Crystal record: C3Si7 (Imm2)

C3Si7 was derived from Ge3Si7 (Imm2; itself made from Si by substitution) by replacing Ge by C.

How was it computed?
The geometry is from PBEsol (GPAW, 550 eV cutoff) under symmetry constraints. Values from the machine-learned potential SevenNet-0 follow a separate relaxation.

Computing times, on virtual CPUs of a shared server
Method | k-points | One run
PBEsol (GPAW) | 8×8×8 | 3.6 min on 6 CPUs
SevenNet-0 | n/a | under 1 s on 1 CPU
One run is the wall time to compute the 10-atom cell from scratch, at fixed geometry with those k-points, plus any analysis of its bands, orbitals and charges, which differs between methods.

The density of states is a broadened average over interpolated bands, and can be 20% or more from the value at the Fermi level itself. The formation energy's elemental references include diamond-cubic C.

Where are the atoms?
data_C3Si7
_symmetry_space_group_name_H-M 'Imm2'
_symmetry_Int_Tables_number 44
_cell_length_a 3.21
_cell_length_b 17.036
_cell_length_c 4.925
_cell_angle_alpha 90
_cell_angle_beta 90
_cell_angle_gamma 90
loop_
_atom_site_label
_atom_site_fract_x
_atom_site_fract_y
_atom_site_fract_z
Si1 0 0.5 0.2137
Si2 0 0.1006 0.3229
Si3 0 0.3928 0.4902
Si4 0 0.2836 0.2117
C1 0 0 0.5034
C2 0 0.2036 0.4916

What does the calculation predict?
Property | PBEsol | SevenNet-0
Formation energy (eV/atom) | 0.149 | 0.159
Volume per atom (Å³) | 13.47 | 13.51
Bulk modulus (GPa) | n/a | 135
Density of states at E_F (states/eV per atom) | 0.16 | n/a

It has no band gap in PBEsol, and the states at the Fermi level are mainly Si p and Si s. The tight-binding model GFN1-xTB disagrees on the volume per atom, giving 14.97 Å³.

What is known of its stability?
At 0 K, SevenNet-0 finds no imaginary vibration in a supercell of 80 atoms. In PBEsol it is unstable against its elements.